Computed properties of Nb2ZrTiO8 (P-42m)

This crystal was derived from Hf2ZrTiO8 (P222; itself made from HfO2 by substitution) by replacing Hf by Nb.

The geometry is from PBE (VASP, 520 eV cutoff) under symmetry constraints. Values from the machine-learned potential SevenNet-l3i5+D3(BJ) follow a separate relaxation.

Computing times, on virtual CPUs of a shared server
Method | k-points | One run
PBE (VASP) | 5×5×5 | 5 min on 1 CPU
r2SCAN (VASP) | 5×5×5 | 3.6 min on 6 CPUs
HSEsol (VASP) | 3×3×3 | 8 min on 8 CPUs
SevenNet-l3i5+D3(BJ) | n/a | 1.7 s on 1 CPU
One run is the wall time to compute the 12-atom cell from scratch, at fixed geometry with those k-points, plus any analysis of its bands, orbitals and charges, which differs between methods.

data_Nb2ZrTiO8
_symmetry_space_group_name_H-M 'P-42m'
_symmetry_Int_Tables_number 111
_cell_length_a 5.007
_cell_length_b 5.007
_cell_length_c 5.149
_cell_angle_alpha 90
_cell_angle_beta 90
_cell_angle_gamma 90
loop_
_atom_site_label
_atom_site_fract_x
_atom_site_fract_y
_atom_site_fract_z
O1 0.293 0.293 0.3103
O2 0.2188 0.7812 0.2021
Ti1 0 0 0
Zr1 0.5 0.5 0
Nb1 0 0.5 0.5

Zr has 8 O at 2.17 to 2.25 Å; Ti has 4 O at 1.87 Å; Nb has 8 O at 2.04 to 2.35 Å.

Formation energy (eV/atom): PBE gives −2.801, SevenNet-l3i5+D3(BJ) gives −2.769
Volume per atom (Å³): PBE gives 10.76, SevenNet-l3i5+D3(BJ) gives 10.72
Highest TO phonon at Γ (cm⁻¹): PBE gives 693, SevenNet-l3i5+D3(BJ) gives 659

It has no band gap in PBE.

At 0 K, SevenNet-l3i5+D3(BJ) finds no imaginary vibration at the zone centre.